Relaxed structures: HfW3N2

In HfW3N2, one N atom in 8 (next to 4 Hf and 2 W) was replaced by C, O or F. All runs used one cell of 24 atoms, in which the atoms and the lattice relaxed.

C substituting for N (next to 4 Hf and 2 W) in HfW3N2 (P4mm), 1 in 8, relaxed in r2SCAN:
{"group": "I4mm", "cell": {"a": 6.234, "c": 15.591}, "sites": [["C", "2a", 0, 0, 0.6893], ["Hf", "8c", 0.2493, 0.2493, 0.1688], ["N", "2a", 0, 0, 0.1913], ["N", "4b", 0, 0.5, 0.1915], ["N", "8c", 0.2472, 0.2472, 0.3149], ["W", "2a", 0, 0, 0.0456], ["W", "2a", 0, 0, 0.3327], ["W", "2a", 0, 0, 0.5462], ["W", "2a", 0, 0, 0.8251], ["W", "4b", 0, 0.5, 0.0456], ["W", "4b", 0, 0.5, 0.333], ["W", "8c", 0.2499, 0.2499, 0.9486]]}

C substituting for N (next to 4 Hf and 2 W) in HfW3N2 (P4mm), 1 in 8, relaxed in PBEsol:
{"group": "I4mm", "cell": {"a": 6.211, "c": 15.486}, "sites": [["C", "2a", 0, 0, 0.6883], ["Hf", "8c", 0.2494, 0.2494, 0.1696], ["N", "2a", 0, 0, 0.1907], ["N", "4b", 0, 0.5, 0.191], ["N", "8c", 0.2479, 0.2479, 0.3152], ["W", "2a", 0, 0, 0.0464], ["W", "2a", 0, 0, 0.3311], ["W", "2a", 0, 0, 0.5465], ["W", "2a", 0, 0, 0.8242], ["W", "4b", 0, 0.5, 0.0463], ["W", "4b", 0, 0.5, 0.3317], ["W", "8c", 0.2498, 0.2498, 0.9488]]}

C substituting for N (next to 4 Hf and 2 W) in HfW3N2 (P4mm), 1 in 8, relaxed in HSE06:
{"group": "I4mm", "cell": {"a": 6.216, "c": 15.557}, "sites": [["C", "2a", 0, 0, 0.6892], ["Hf", "8c", 0.2493, 0.2493, 0.1692], ["N", "2a", 0, 0, 0.1914], ["N", "4b", 0, 0.5, 0.1916], ["N", "8c", 0.2471, 0.2471, 0.3153], ["W", "2a", 0, 0, 0.0455], ["W", "2a", 0, 0, 0.3325], ["W", "2a", 0, 0, 0.546], ["W", "2a", 0, 0, 0.8246], ["W", "4b", 0, 0.5, 0.0455], ["W", "4b", 0, 0.5, 0.3326], ["W", "8c", 0.2499, 0.2499, 0.4484]]}

O substituting for N (next to 4 Hf and 2 W) in HfW3N2 (P4mm), 1 in 8, relaxed in r2SCAN:
{"group": "I4mm", "cell": {"a": 6.204, "c": 15.698}, "sites": [["Hf", "8c", 0.2472, 0.2472, 0.1676], ["N", "2a", 0, 0, 0.1908], ["N", "4b", 0, 0.5, 0.1913], ["N", "8c", 0.2479, 0.2479, 0.8137], ["O", "2a", 0, 0, 0.6938], ["W", "2a", 0, 0, 0.0454], ["W", "2a", 0, 0, 0.3326], ["W", "2a", 0, 0, 0.546], ["W", "2a", 0, 0, 0.8374], ["W", "4b", 0, 0.5, 0.0462], ["W", "4b", 0, 0.5, 0.3322], ["W", "8c", 0.2492, 0.2492, 0.4473]]}

O substituting for N (next to 4 Hf and 2 W) in HfW3N2 (P4mm), 1 in 8, relaxed in PBEsol:
{"group": "I4mm", "cell": {"a": 6.182, "c": 15.574}, "sites": [["Hf", "8c", 0.2473, 0.2473, 0.1686], ["N", "2a", 0, 0, 0.1901], ["N", "4b", 0, 0.5, 0.1905], ["N", "8c", 0.2481, 0.2481, 0.8142], ["O", "2a", 0, 0, 0.6932], ["W", "2a", 0, 0, 0.0459], ["W", "2a", 0, 0, 0.3309], ["W", "2a", 0, 0, 0.5465], ["W", "2a", 0, 0, 0.8365], ["W", "4b", 0, 0.5, 0.0468], ["W", "4b", 0, 0.5, 0.3305], ["W", "8c", 0.249, 0.249, 0.4476]]}

O substituting for N (next to 4 Hf and 2 W) in HfW3N2 (P4mm), 1 in 8, relaxed in HSE06:
{"group": "I4mm", "cell": {"a": 6.186, "c": 15.665}, "sites": [["Hf", "8c", 0.2471, 0.2471, 0.168], ["N", "2a", 0, 0, 0.1908], ["N", "4b", 0, 0.5, 0.1913], ["N", "8c", 0.248, 0.248, 0.8142], ["O", "2a", 0, 0, 0.6939], ["W", "2a", 0, 0, 0.0454], ["W", "2a", 0, 0, 0.3322], ["W", "2a", 0, 0, 0.5458], ["W", "2a", 0, 0, 0.8368], ["W", "4b", 0, 0.5, 0.046], ["W", "4b", 0, 0.5, 0.3318], ["W", "8c", 0.2493, 0.2493, 0.447]]}

F substituting for N (next to 4 Hf and 2 W) in HfW3N2 (P4mm), 1 in 8, relaxed in r2SCAN:
{"group": "I4mm", "cell": {"a": 6.196, "c": 15.958}, "sites": [["F", "2a", 0, 0, 0.7137], ["Hf", "8c", 0.2451, 0.2451, 0.1663], ["N", "2a", 0, 0, 0.1896], ["N", "4b", 0, 0.5, 0.1908], ["N", "8c", 0.2478, 0.2478, 0.8131], ["W", "2a", 0, 0, 0.0447], ["W", "2a", 0, 0, 0.3316], ["W", "2a", 0, 0, 0.5378], ["W", "2a", 0, 0, 0.8457], ["W", "4b", 0, 0.5, 0.0454], ["W", "4b", 0, 0.5, 0.3315], ["W", "8c", 0.2496, 0.2496, 0.446]]}

F substituting for N (next to 4 Hf and 2 W) in HfW3N2 (P4mm), 1 in 8, relaxed in PBEsol:
{"group": "I4mm", "cell": {"a": 6.175, "c": 15.828}, "sites": [["F", "2a", 0, 0, 0.713], ["Hf", "8c", 0.245, 0.245, 0.1673], ["N", "2a", 0, 0, 0.189], ["N", "4b", 0, 0.5, 0.1899], ["N", "8c", 0.2477, 0.2477, 0.8133], ["W", "2a", 0, 0, 0.045], ["W", "2a", 0, 0, 0.3297], ["W", "2a", 0, 0, 0.5387], ["W", "2a", 0, 0, 0.8461], ["W", "4b", 0, 0.5, 0.046], ["W", "4b", 0, 0.5, 0.3296], ["W", "8c", 0.249, 0.249, 0.4463]]}

F substituting for N (next to 4 Hf and 2 W) in HfW3N2 (P4mm), 1 in 8, relaxed in HSE06:
{"group": "I4mm", "cell": {"a": 6.178, "c": 15.947}, "sites": [["F", "2a", 0, 0, 0.7149], ["Hf", "8c", 0.2453, 0.2453, 0.1666], ["N", "2a", 0, 0, 0.1895], ["N", "4b", 0, 0.5, 0.1909], ["N", "8c", 0.2474, 0.2474, 0.8138], ["W", "2a", 0, 0, 0.0445], ["W", "2a", 0, 0, 0.3313], ["W", "2a", 0, 0, 0.5368], ["W", "2a", 0, 0, 0.845], ["W", "4b", 0, 0.5, 0.0452], ["W", "4b", 0, 0.5, 0.3311], ["W", "8c", 0.2498, 0.2498, 0.4456]]}
